Relaxed structures: K2NaI2Br

In K2NaI2Br, every Na atom was replaced by Li, Ag or Cs. Each began in the structure of K2NaI2Br, and the atoms and the lattice relaxed within its symmetry.

K2NaI2Br (Immm), relaxed in r2SCAN:
{"group": "Immm", "cell": {"a": 4.685, "b": 6.909, "c": 14.308}, "sites": [["Br", "2d", 0, 0.5, 0], ["I", "4j", 0, 0.5, 0.3453], ["K", "4i", 0, 0, 0.3423], ["Na", "2a", 0, 0, 0]]}

K2LiI2Br (Immm), unstable to distortion according to a learned potential, relaxed in PBEsol:
{"group": "Immm", "cell": {"a": 4.426, "b": 6.833, "c": 13.978}, "sites": [["Br", "2d", 0, 0.5, 0], ["I", "4j", 0, 0.5, 0.3571], ["K", "4i", 0, 0, 0.3392], ["Li", "2a", 0, 0, 0]]}

K2AgI2Br (Immm), unstable to distortion according to a learned potential, relaxed in PBEsol:
{"group": "Immm", "cell": {"a": 4.414, "b": 6.862, "c": 13.922}, "sites": [["Ag", "2a", 0, 0, 0], ["Br", "2d", 0, 0.5, 0], ["I", "4j", 0, 0.5, 0.359], ["K", "4i", 0, 0, 0.3406]]}

K2CsI2Br (Immm), relaxed in PBEsol:
{"group": "Immm", "cell": {"a": 4.97, "b": 7.062, "c": 15.108}, "sites": [["Br", "2d", 0, 0.5, 0], ["Cs", "2a", 0, 0, 0], ["I", "4j", 0, 0.5, 0.3165], ["K", "4i", 0, 0, 0.3454]]}

K2AgI2Br (Immm), held on the lattice of K2NaI2Br, relaxed in r2SCAN:
{"group": "Immm", "cell": {"a": 4.684, "b": 6.909, "c": 14.308}, "sites": [["Ag", "2a", 0, 0, 0], ["Br", "2d", 0, 0.5, 0], ["I", "4j", 0, 0.5, 0.3581], ["K", "4i", 0, 0, 0.3432]]}

K2AgI2Br (Immm), held on the lattice of K2NaI2Br, relaxed in PBEsol:
{"group": "Immm", "cell": {"a": 4.64, "b": 6.833, "c": 14.165}, "sites": [["Ag", "2a", 0, 0, 0], ["Br", "2d", 0, 0.5, 0], ["I", "4j", 0, 0.5, 0.3621], ["K", "4i", 0, 0, 0.3436]]}
